Relaxed structures: KCrO2

Biaxial strain was applied to KCrO2 in the (100) plane. Positive strain is tensile. The atoms and the rest of the lattice relaxed, so that the only stress is the imposed one.

KCrO2 (C2/m), -2% biaxial strain in the (100) plane, spin-polarized, relaxed in PBEsol (GPAW):
{"group": "C2/m", "cell": {"a": 5.268, "b": 2.989, "c": 6.03, "beta": 105.75}, "sites": [["Cr", "2d", 0, 0.5, 0.5], ["K", "2a", 0, 0, 0], ["O", "4i", 0.2213, 0, 0.6735]]}

KCrO2 (C2/m), -1% biaxial strain in the (100) plane, spin-polarized, relaxed in PBEsol (GPAW):
{"group": "C2/m", "cell": {"a": 5.237, "b": 3.019, "c": 6.091, "beta": 106.25}, "sites": [["Cr", "2d", 0, 0.5, 0.5], ["K", "2a", 0, 0, 0], ["O", "4i", 0.2221, 0, 0.6728]]}

KCrO2 (C2/m), +1% biaxial strain in the (100) plane, spin-polarized, relaxed in PBEsol (GPAW):
{"group": "C2/m", "cell": {"a": 5.178, "b": 3.08, "c": 6.215, "beta": 107.38}, "sites": [["Cr", "2d", 0, 0.5, 0.5], ["K", "2a", 0, 0, 0], ["O", "4i", 0.2243, 0, 0.6716]]}

KCrO2 (C2/m), +2% biaxial strain in the (100) plane, spin-polarized, relaxed in PBEsol (GPAW):
{"group": "C2/m", "cell": {"a": 5.151, "b": 3.111, "c": 6.276, "beta": 108.03}, "sites": [["Cr", "2d", 0, 0.5, 0.5], ["K", "2a", 0, 0, 0], ["O", "4i", 0.2259, 0, 0.6709]]}

KCrO2 (C2/m), +2% biaxial strain in the (100) plane, other dimensions held, spin-polarized, relaxed in PBEsol (GPAW):
{"group": "C2/m", "cell": {"a": 5.215, "b": 3.111, "c": 6.276, "beta": 107.1}, "sites": [["Cr", "2d", 0, 0.5, 0.5], ["K", "2a", 0, 0, 0], ["O", "4i", 0.2232, 0, 0.6695]]}
